Crystal record: Cd2Zn2S3Se (Cmm2)

The starting structure is that of CdS (F-43m), with 1/4 of the S replaced by Se and 1/2 of the Cd replaced by Zn in one ordered arrangement.

The geometry is from r2SCAN (our DFT code, 500 eV cutoff) under symmetry constraints. Single-point runs followed with the hybrid HSE06 (VASP). Values from PBEsol (our DFT code) follow a separate relaxation.

Computing times, on virtual CPUs of a shared AMD EPYC server
Method | k-points | One run
r2SCAN (our DFT code) | 5×5×5 | 49 s on 1 CPU
PBEsol (our DFT code) | 5×5×5 | 28 s on 1 CPU
r2SCAN+D3(BJ) (our DFT code) | 5×5×5 | 34 s on 1 CPU
HSE06 (VASP) | 3×3×3 | not given
r2SCAN0 (VASP) | 3×3×3 | not given
One run is the wall time to compute the 8-atom cell from scratch, at fixed geometry with those k-points, plus any analysis of its bands, orbitals and charges, which differs between methods.

The formation energy's elemental references include the S8 molecule.

Property | r2SCAN | HSE06 | PBEsol
Band gap (eV) | 1.68 | 2.28 | 1.13
Formation energy (eV/atom) | −0.862 | n/a | −0.687
Volume per atom (Å³) | 23.11 | n/a | 22.59
Mean static permittivity | 9.3 | n/a | n/a
Bulk modulus (GPa) | n/a | n/a | 66
Harmonic-mean electron mass (m_e) | 0.157 | n/a | 0.121

In r2SCAN the gap is direct; the valence edge is mainly S p and Se p; the conduction edge is mainly Cd s, Zn s and S s. r2SCAN0 typically makes a semiconductor's gap 0.7 eV too wide. The hybrid r2SCAN0 in the program VASP disagrees on the band gap, giving 3.19 eV.

At 0 K, r2SCAN finds no imaginary vibration at the zone centre.

data_Cd2Zn2S3Se
_symmetry_space_group_name_H-M 'Cmm2'
_symmetry_Int_Tables_number 35
_cell_length_a 7.979
_cell_length_b 8.033
_cell_length_c 5.769
_cell_angle_alpha 90
_cell_angle_beta 90
_cell_angle_gamma 90
loop_
_atom_site_label
_atom_site_fract_x
_atom_site_fract_y
_atom_site_fract_z
S1 0 0.5 0.7232
S2 0.25 0.25 0.2748
Zn1 0 0.2571 0.4946
Se1 0 0 0.7245
Cd1 0.2555 0 0.0067